Computed properties of BiSb3Te6 (C2/m)

BiSb3Te6 was modelled from Bi2Te3 (R-3m) by replacing 75% of the Bi by Sb in an ordered pattern, then rearranging the Sb and Bi atoms into a pattern of space group C2/m.

How was it computed?
VASP relaxed the cell in PBE+D3(BJ), with PBE PAW potentials (Sb, Te, Bi_d), a 450 eV cutoff, Gaussian smearing of 0.02 eV. That geometry also served for the hybrid HSE06 (VASP). A copy was also relaxed with the machine-learned potential PET-OMat-S+D3(BJ).

Computing times, on virtual CPUs of a shared server
Method | k-points | One run
PBE+D3(BJ) (VASP) | 3×3×3 | 5.3 min on 2 CPUs
r2SCAN+D4 (VASP) | 3×3×3 | 4.8 min on 2 CPUs
HSE06 (VASP) | 2×2×2 | 5.7 min on 12 CPUs
PET-OMat-S+D3(BJ) | n/a | under 1 s on 1 CPU
One run is the wall time to compute the 20-atom cell from scratch, at fixed geometry with those k-points, plus any analysis of its bands, orbitals and charges, which differs between methods.

Spin-orbit coupling is left out of the properties listed below, though the crystal holds Bi and Te.

Where are the atoms?
data_BiSb3Te6
_symmetry_space_group_name_H-M 'C2/m'
_symmetry_Int_Tables_number 12
_cell_length_a 14.905
_cell_length_b 8.601
_cell_length_c 11.14
_cell_angle_alpha 90
_cell_angle_beta 116.46
_cell_angle_gamma 90
loop_
_atom_site_label
_atom_site_fract_x
_atom_site_fract_y
_atom_site_fract_z
Te1 0.5357 0 0.3674
Te2 0.039 0 0.3699
Te3 0.2932 0.2463 0.373
Te4 0.2489 0 0.0037
Te5 0 0.243 0
Sb1 0.3985 0.249 0.1966
Sb2 0.1525 0 0.2055
Bi1 0.6482 0 0.1938

What does the calculation predict?
Property | PBE+D3(BJ) | HSE06 | PET-OMat-S+D3(BJ)
Band gap (eV) | 0.00 | 0.22 | n/a
Formation energy (eV/atom) | −0.153 | n/a | −0.151
Volume per atom (Å³) | 31.96 | n/a | 32.47
Bulk modulus (GPa) | n/a | n/a | 30

It has no band gap in PBE+D3(BJ).

What has been measured?
The measured band gap is 0.17 eV (Sharma et al., 2014; one of 2 reports; on samples of about this composition whose sites are disordered), while HSE06 gives 0.22 eV.

What is known of its stability?
At 0 K, PET-OMat-S+D3(BJ) finds no imaginary vibration in a supercell of 80 atoms.